Relaxed structures: Nb2MoRu

In Nb2MoRu, every Nb atom was replaced by V or Hf. Each began in the structure of Nb2MoRu, and the atoms and the lattice relaxed within its symmetry.

Nb2MoRu (P4/mmm), relaxed in vdW-DF2 (VASP):
{"group": "P4/mmm", "cell": {"a": 4.619, "c": 3.262}, "sites": [["Mo", "1a", 0, 0, 0], ["Nb", "2e", 0, 0.5, 0.5], ["Ru", "1c", 0.5, 0.5, 0]]}

Nb2MoRu (P4/mmm), relaxed in LDA (GPAW):
{"group": "P4/mmm", "cell": {"a": 4.441, "c": 3.135}, "sites": [["Mo", "1a", 0, 0, 0], ["Nb", "2e", 0, 0.5, 0.5], ["Ru", "1c", 0.5, 0.5, 0]]}

Nb2MoRu (P4/mmm), relaxed in vdW-DF-cx (SIESTA):
{"group": "P4/mmm", "cell": {"a": 4.491, "c": 3.171}, "sites": [["Mo", "1a", 0, 0, 0], ["Nb", "2e", 0, 0.5, 0.5], ["Ru", "1c", 0.5, 0.5, 0]]}

V2MoRu (P4/mmm), relaxed in vdW-DF2 (VASP):
{"group": "P4/mmm", "cell": {"a": 4.379, "c": 3.09}, "sites": [["Mo", "1a", 0, 0, 0], ["Ru", "1c", 0.5, 0.5, 0], ["V", "2e", 0, 0.5, 0.5]]}

V2MoRu (P4/mmm), relaxed in LDA (GPAW):
{"group": "P4/mmm", "cell": {"a": 4.216, "c": 2.972}, "sites": [["Mo", "1a", 0, 0, 0], ["Ru", "1c", 0.5, 0.5, 0], ["V", "2e", 0, 0.5, 0.5]]}

Hf2MoRu (P4/mmm), relaxed in PBEsol (Quantum ESPRESSO):
{"group": "P4/mmm", "cell": {"a": 4.593, "c": 3.223}, "sites": [["Hf", "2e", 0, 0.5, 0.5], ["Mo", "1a", 0, 0, 0], ["Ru", "1c", 0.5, 0.5, 0]]}

Hf2MoRu (P4/mmm), relaxed in vdW-DF2 (VASP):
{"group": "P4/mmm", "cell": {"a": 4.748, "c": 3.326}, "sites": [["Hf", "2e", 0, 0.5, 0.5], ["Mo", "1a", 0, 0, 0], ["Ru", "1c", 0.5, 0.5, 0]]}

Hf2MoRu (P4/mmm), relaxed in LDA (GPAW):
{"group": "P4/mmm", "cell": {"a": 4.552, "c": 3.199}, "sites": [["Hf", "2e", 0, 0.5, 0.5], ["Mo", "1a", 0, 0, 0], ["Ru", "1c", 0.5, 0.5, 0]]}

Hf2MoRu (P4/mmm), relaxed in vdW-DF-cx (SIESTA):
{"group": "P4/mmm", "cell": {"a": 4.61, "c": 3.235}, "sites": [["Hf", "2e", 0, 0.5, 0.5], ["Mo", "1a", 0, 0, 0], ["Ru", "1c", 0.5, 0.5, 0]]}

V2MoRu (P4/mmm), held on the lattice of Nb2MoRu, relaxed in r2SCAN (VASP):
{"group": "P4/mmm", "cell": {"a": 4.511, "c": 3.186}, "sites": [["Mo", "1a", 0, 0, 0], ["Ru", "1c", 0.5, 0.5, 0], ["V", "2e", 0, 0.5, 0.5]]}

V2MoRu (P4/mmm), held on the lattice of Nb2MoRu, relaxed in PBEsol (Quantum ESPRESSO):
{"group": "P4/mmm", "cell": {"a": 4.474, "c": 3.158}, "sites": [["Mo", "1a", 0, 0, 0], ["Ru", "1c", 0.5, 0.5, 0], ["V", "2e", 0, 0.5, 0.5]]}

V2MoRu (P4/mmm), held on the lattice of Nb2MoRu, relaxed in vdW-DF2 (VASP):
{"group": "P4/mmm", "cell": {"a": 4.619, "c": 3.262}, "sites": [["Mo", "1a", 0, 0, 0], ["Ru", "1c", 0.5, 0.5, 0], ["V", "2e", 0, 0.5, 0.5]]}

V2MoRu (P4/mmm), held on the lattice of Nb2MoRu, relaxed in LDA (GPAW):
{"group": "P4/mmm", "cell": {"a": 4.441, "c": 3.135}, "sites": [["Mo", "1a", 0, 0, 0], ["Ru", "1c", 0.5, 0.5, 0], ["V", "2e", 0, 0.5, 0.5]]}
